Computed properties of Ta3MoAs3P (Cm)

The starting structure is that of TaAs (I4_1md), with 1/4 of the Ta replaced by Mo and 1/4 of the As replaced by P in one ordered arrangement.

Structure relaxed by r2SCAN in our DFT code. Relaxed separately: PBEsol (our DFT code) and the machine-learned potential PET-MAD-S 1.6.

Computing times, on virtual CPUs of a shared AMD EPYC server
Method | k-points | One run
r2SCAN (our DFT code) | 11×11×6 | 1.8 min on 4 CPUs
r2SCAN (VASP) | 11×11×6 | not given
PBEsol (our DFT code) | 11×11×6 | 82 s on 2 CPUs
mBEEF (VASP) | 11×11×6 | not given
r2SCAN+SOC (our DFT code) | 11×11×6 | 3.4 min on 6 CPUs
HSE06 (our DFT code) | 10×10×6 | 2.7 min on 12 CPUs
PET-MAD-S 1.6 | n/a | under 1 s on 1 CPU
One run is the wall time to compute the 8-atom cell from scratch, at fixed geometry with those k-points, plus any analysis of its bands, orbitals and charges, which differs between methods.

The formation energy's elemental references include orthorhombic P. The density of states is a broadened average over interpolated bands, and can be 20% or more from the value at the Fermi level itself.

The crystal is monoclinic (Cm). Its primitive cell in JSON:
{"lattice_angstrom": [[6.0146, -1.686, -0.0164], [6.0146, 1.686, -0.0164], [-1.9249, 0.0, 6.5599]], "species": ["P", "As", "As", "As", "Mo", "Ta", "Ta", "Ta"], "fractional": [[0.1688, 0.1688, 0.3341], [0.1654, 0.1654, 0.8333], [0.9169, 0.9169, 0.9569], [0.9199, 0.9199, 0.4615], [0.4986, 0.4986, 0.7497], [0.7466, 0.7466, 0.6175], [0.7465, 0.7465, 0.1292], [0.5069, 0.5069, 0.2526]]}

At 0 K, PBEsol finds no imaginary vibration at the zone centre.

Property | r2SCAN | PBEsol | PET-MAD-S 1.6
Formation energy (eV/atom) | −0.627 | −0.622 | −0.625
Volume per atom (Å³) | 16.62 | 16.30 | 16.65
Bulk modulus (GPa) | n/a | 200 | 167
Density of states at E_F (states/eV per atom) | 0.37 | 0.38 | n/a
Shear modulus (GPa) | n/a | 110 | 100
Debye temperature from elasticity (K) | n/a | 407 | 388
Highest phonon at Γ (cm⁻¹) | n/a | 388 | 365

It has no band gap in r2SCAN, and the states at the Fermi level are mainly Ta d and Mo d. It has none in HSE06 either.